Relaxed structures: In2GaP3

In In2GaP3, one In atom in 10 was replaced by Mg, Zn or Sn. All runs used one cell of 30 atoms, in which the atoms and the lattice relaxed.

Mg substituting for In in In2GaP3 (Imm2), 1 in 10, relaxed in r2SCAN:
30
Lattice="6.057 -6.0893 2.8971 -6.0581 -6.0912 -2.8988 8.0668 -0.0001 -5.7748" pbc="T T T"
P 4.026 -8.024 -7.137
P 4.016 -4.149 -7.149
In 8.037 -10.187 -5.774
Ga 0.003 -6.087 -5.814
Ga 4.055 -6.076 -5.783
Ga 8.04 -6.079 -5.779
P -2.012 -6.08 -4.48
P 2.019 -6.092 -4.487
P 6.046 -6.117 -4.479
P 10.067 -6.09 -4.472
P 6.044 -10.236 -4.229
P 6.047 -1.949 -4.243
In -2.02 -8.09 -2.905
In 2.042 -8.085 -2.876
Mg 6.055 -8.091 -2.907
In 10.061 -8.087 -2.866
In -2.024 -4.057 -2.909
In 2.031 -4.067 -2.917
In 6.056 -4.127 -2.906
In 10.106 -4.1 -2.869
P -0.005 -8.021 -1.363
P 4.068 -8.013 -1.371
P 8.032 -8.013 -1.364
P 0.006 -4.155 -1.376
P 4.036 -4.167 -1.353
P 8.066 -4.156 -1.345
Ga 4.022 -6.114 -0.002
Ga 8.091 -6.109 -0.003
In 0.001 -2.001 -0.008
P 6.056 -6.089 1.3

Mg substituting for In in In2GaP3 (Imm2), 1 in 10, relaxed in PBE:
30
Lattice="6.1156 -6.1434 2.9215 -6.1165 -6.1451 -2.9231 8.1447 -0.0001 -5.8234" pbc="T T T"
P 4.066 -8.098 -7.198
P 4.055 -4.183 -7.211
Ga 0.003 -6.139 -5.864
In 8.113 -10.279 -5.82
Ga 4.096 -6.129 -5.831
Ga 8.117 -6.132 -5.827
P 6.105 -6.175 -4.511
P -2.032 -6.134 -4.516
P 2.038 -6.146 -4.522
P 10.164 -6.144 -4.507
P 6.103 -10.319 -4.263
P 6.105 -1.969 -4.282
In -2.039 -8.162 -2.928
In 2.061 -8.157 -2.898
Mg 6.114 -8.162 -2.931
In 10.157 -8.159 -2.888
In 6.115 -4.163 -2.931
In -2.045 -4.092 -2.933
In 2.051 -4.102 -2.94
In 10.205 -4.137 -2.892
P -0.004 -8.095 -1.375
P 4.112 -8.087 -1.389
P 8.104 -8.087 -1.381
P 0.005 -4.189 -1.39
P 4.076 -4.202 -1.367
P 8.145 -4.19 -1.359
Ga 4.06 -6.17 -0.004
Ga 8.17 -6.165 -0.004
In 0.001 -2.019 -0.007
P 6.115 -6.143 1.312

Zn substituting for In in In2GaP3 (Imm2), 1 in 10, relaxed in r2SCAN:
30
Lattice="6.0364 -6.063 2.881 -6.0368 -6.0638 -2.8819 8.0384 -0.0002 -5.7408" pbc="T T T"
P 4.013 -7.992 -7.101
P 4.027 -4.143 -7.095
Ga -0.002 -6.026 -5.774
In 8.007 -10.135 -5.703
Ga 4.061 -6.072 -5.726
Ga 8.011 -6.075 -5.712
P -2.024 -6.064 -4.473
P 2.012 -6.061 -4.462
P 6.03 -6.18 -4.376
P 10.057 -6.068 -4.449
P 6.005 -1.921 -4.218
P 6.027 -10.086 -4.131
In -1.997 -8.054 -2.882
In 2.063 -8.051 -2.867
Zn 6.036 -8.047 -2.88
In 6.033 -4.113 -2.897
In -2.013 -4.033 -2.922
In 1.994 -4.035 -2.907
In 9.999 -8.055 -2.848
In 10.101 -4.076 -2.842
P 4.143 -7.98 -1.434
P 7.909 -7.98 -1.421
P -0.017 -4.155 -1.352
P 4.01 -4.139 -1.362
P 8.044 -4.139 -1.351
P 0.023 -7.993 -1.348
Ga 4.026 -6.094 -0.034
Ga 8.033 -6.091 -0.025
In -0.015 -1.995 -0.01
P 6.024 -6.051 1.301

Zn substituting for In in In2GaP3 (Imm2), 1 in 10, relaxed in PBE:
30
Lattice="6.0964 -6.1166 2.9059 -6.0968 -6.1174 -2.9069 8.1191 -0.0002 -5.7923" pbc="T T T"
P 4.053 -8.065 -7.166
P 4.066 -4.176 -7.161
In 8.086 -10.225 -5.754
Ga -0.001 -6.079 -5.826
Ga 4.102 -6.124 -5.777
Ga 8.09 -6.127 -5.763
P -2.043 -6.118 -4.51
P 2.033 -6.115 -4.499
P 10.156 -6.121 -4.486
P 6.091 -6.234 -4.412
P 6.067 -1.941 -4.258
P 6.087 -10.172 -4.172
In -2.019 -8.125 -2.906
In 2.082 -8.123 -2.889
Zn 6.096 -8.119 -2.904
In 10.101 -8.126 -2.872
In -2.033 -4.068 -2.945
In 2.016 -4.071 -2.932
In 6.094 -4.148 -2.921
In 10.2 -4.112 -2.866
P 4.185 -8.054 -1.451
P 0.021 -8.065 -1.363
P 7.989 -8.054 -1.438
P -0.016 -4.189 -1.368
P 4.052 -4.174 -1.377
P 8.124 -4.173 -1.365
Ga 4.065 -6.15 -0.034
Ga 8.115 -6.147 -0.026
In -0.014 -2.012 -0.009
P 6.084 -6.105 1.313

Sn substituting for In in In2GaP3 (Imm2), 1 in 10, relaxed in r2SCAN:
30
Lattice="6.102 -6.1328 2.8777 -6.1016 -6.1382 -2.89 8.1406 -0.0061 -5.7779" pbc="T T T"
P 4.078 -8.089 -7.14
P 4.077 -4.197 -7.142
Ga -0.001 -6.166 -5.778
Ga 4.059 -6.143 -5.793
In 8.139 -2.016 -5.772
P -2.034 -6.144 -4.488
P 2.035 -6.142 -4.486
P 6.109 -6.087 -4.501
P 10.178 -6.14 -4.495
P 6.109 -10.378 -4.28
P 6.096 -1.951 -4.256
In -2.035 -8.151 -2.897
Sn 6.102 -8.153 -2.928
In 10.178 -8.152 -2.918
In 2.031 -8.15 -2.9
In -2.023 -4.147 -2.886
In 2.025 -4.14 -2.891
In 6.102 -4.105 -2.884
In 10.16 -4.131 -2.906
P 0 -8.082 -1.367
P 4.07 -8.081 -1.356
P 8.142 -8.08 -1.368
P 0.002 -4.183 -1.357
P 4.065 -4.185 -1.37
P 8.139 -4.185 -1.365
In 0.016 -10.264 -0.024
Ga 0.016 -6.135 -0.019
Ga 4.079 -6.119 -0.007
Ga 8.13 -6.124 -0.01
P 6.106 -6.139 1.286

Sn substituting for In in In2GaP3 (Imm2), 1 in 10, relaxed in PBE:
30
Lattice="6.1628 -6.1847 2.9068 -6.1624 -6.1908 -2.9206 8.2219 -0.0068 -5.838" pbc="T T T"
P 4.118 -8.162 -7.222
P 4.118 -4.231 -7.217
Ga 4.098 -6.2 -5.855
Ga -0.002 -6.216 -5.837
In 8.219 -2.035 -5.832
P -2.056 -6.196 -4.532
P 2.055 -6.194 -4.531
P 10.281 -6.192 -4.538
P 6.17 -6.149 -4.545
P 6.171 -10.452 -4.325
P 6.158 -1.97 -4.304
In -2.054 -8.22 -2.927
In 2.051 -8.221 -2.935
Sn 6.164 -8.223 -2.949
In 10.28 -8.223 -2.949
In -2.045 -4.184 -2.915
In 2.045 -4.178 -2.918
In 10.263 -4.164 -2.937
In 6.162 -4.142 -2.914
P 0.002 -8.155 -1.388
P 4.108 -8.153 -1.375
P 8.226 -8.152 -1.384
P 0 -4.217 -1.373
P 4.106 -4.217 -1.388
P 8.221 -4.219 -1.386
In 0.018 -10.348 -0.023
Ga 0.019 -6.19 -0.021
Ga 4.12 -6.169 -0.009
Ga 8.21 -6.174 -0.01
P 6.166 -6.19 1.303
